Relaxed structures: AgPb3

Biaxial strain was applied to AgPb3 in the (100) plane. Positive strain is tensile. The atoms and the rest of the lattice relaxed, so that the only stress is the imposed one.

AgPb3 (I4/mmm), unstable to distortion according to a learned potential, relaxed in PBEsol (VASP):
{"group": "I4/mmm", "cell": {"a": 4.724, "c": 9.532}, "sites": [["Ag", "2a", 0, 0, 0], ["Pb", "2b", 0, 0, 0.5], ["Pb", "4d", 0, 0.5, 0.25]]}

AgPb3 (I4/mmm), -1.5% biaxial strain in the (100) plane, relaxed in PBEsol (VASP):
{"group": "Immm", "cell": {"a": 4.654, "b": 4.85, "c": 9.389}, "sites": [["Ag", "2a", 0, 0, 0], ["Pb", "2c", 0, 0, 0.5], ["Pb", "4j", 0, 0.5, 0.2561]]}

AgPb3 (I4/mmm), -0.75% biaxial strain in the (100) plane, relaxed in PBEsol (VASP):
{"group": "Immm", "cell": {"a": 4.689, "b": 4.785, "c": 9.46}, "sites": [["Ag", "2a", 0, 0, 0], ["Pb", "2c", 0, 0, 0.5], ["Pb", "4j", 0, 0.5, 0.2529]]}

AgPb3 (I4/mmm), +0.75% biaxial strain in the (100) plane, relaxed in PBEsol (VASP):
{"group": "Immm", "cell": {"a": 4.661, "b": 4.76, "c": 9.603}, "sites": [["Ag", "2a", 0, 0, 0], ["Pb", "2c", 0, 0, 0.5], ["Pb", "4j", 0, 0.5, 0.2533]]}

AgPb3 (I4/mmm), +1.5% biaxial strain in the (100) plane, relaxed in PBEsol (VASP):
{"group": "Immm", "cell": {"a": 4.587, "b": 4.795, "c": 9.675}, "sites": [["Ag", "2a", 0, 0, 0], ["Pb", "2c", 0, 0, 0.5], ["Pb", "4j", 0, 0.5, 0.2573]]}

AgPb3 (I4/mmm), +1.5% biaxial strain in the (100) plane, other dimensions held, relaxed in PBEsol (VASP):
{"group": "Immm", "cell": {"a": 4.724, "b": 4.795, "c": 9.675}, "sites": [["Ag", "2a", 0, 0, 0], ["Pb", "2c", 0, 0, 0.5], ["Pb", "4j", 0, 0.5, 0.2523]]}
